Orthorhombic NbWMo4 from first principles

The starting structure is that of Mo (Im-3m), with 1/6 of the Mo replaced by W and 1/6 of the Mo replaced by Nb in one ordered arrangement.

Method
The geometry is from r2SCAN (our DFT code, 500 eV cutoff) under symmetry constraints. Values from PBEsol (our DFT code) follow a separate relaxation.

Computing times, on virtual CPUs of a shared AMD EPYC server
Method | k-points | One run
r2SCAN (our DFT code) | 14×14×3 | 84 s on 1 CPU
PBEsol (our DFT code) | 14×14×3 | 42 s on 1 CPU
OFR2 (VASP) | 14×14×3 | not given
r2SCAN+D3(BJ)-ATM+SOC (our DFT code) | 14×14×3 | 87 s on 2 CPUs
HSE06 (our DFT code) | 11×11×3 | 57 s on 4 CPUs
HSE12 (our DFT code) | 11×11×3 | 74 s on 4 CPUs
One run is the wall time to compute the 6-atom cell from scratch, at fixed geometry with those k-points, plus any analysis of its bands, orbitals and charges, which differs between methods.

The plasma energy is the unscreened one, from the bands' slopes on the Fermi surface, which was sampled on a fine grid of its own, and not on the k-mesh. It is not the plasmon's energy, which is shifted by transitions between bands. Among metals that have been measured, Drude fits to optical data mostly come within 10% of such values for simple and noble metals. They are up to about 40% lower for transition metals and their compounds, and lower still for strongly correlated ones. The mean over directions is a root mean square. Spin-orbit coupling can matter with W: in tests on metals with 5d elements, it lowered the plasma energy by 5% typically and 17% at most. The resistivity is only the part that phonons cause in a perfect, ordered crystal, by the Boltzmann equation with harmonic phonons and no thermal expansion. In tests, half of 74 compounds measured 1.1 to 2 times r2SCAN's value, or 1.2 to 2.1 times PBEsol's, in part from their defects. A quarter measured more, carbides often several times as much, and a few about a third less than was computed. Spin-orbit coupling is left out, and can matter with W: in tests with Ta, W, Re, Ir and Pt, leaving it out put the resistivity 4 to 36% low. The mean over directions is the inverse of the mean conductivity, and is near a polycrystal's value.

Structure
The crystal is orthorhombic (Cmm2). Its primitive cell in POSCAR format:
NbWMo4
1.0
1.5857 -2.2482 0
1.5857 2.2482 0
0 0 13.4864
Nb Mo W
1 4 1
Direct
0.5 0.5 0.8336
0 0 0.0057
0.5 0.5 0.1684
0 0 0.3329
0 0 0.6616
0.5 0.5 0.4978

Properties
Formation energy (eV/atom): r2SCAN gives −0.039, PBEsol gives −0.040
Volume per atom (Å³): r2SCAN gives 16.03, PBEsol gives 15.71
Resistivity from phonons at 300 K (mean over directions), in μΩ cm: r2SCAN gives 6.25, PBEsol gives 5.93
Drude plasma energy (mean over directions), in eV: r2SCAN gives 7.27, PBEsol gives 7.40

It has no band gap in r2SCAN. It has none in HSE06 or HSE12 either.

Stability
At 0 K, r2SCAN finds no imaginary vibration in a supercell of 300 atoms.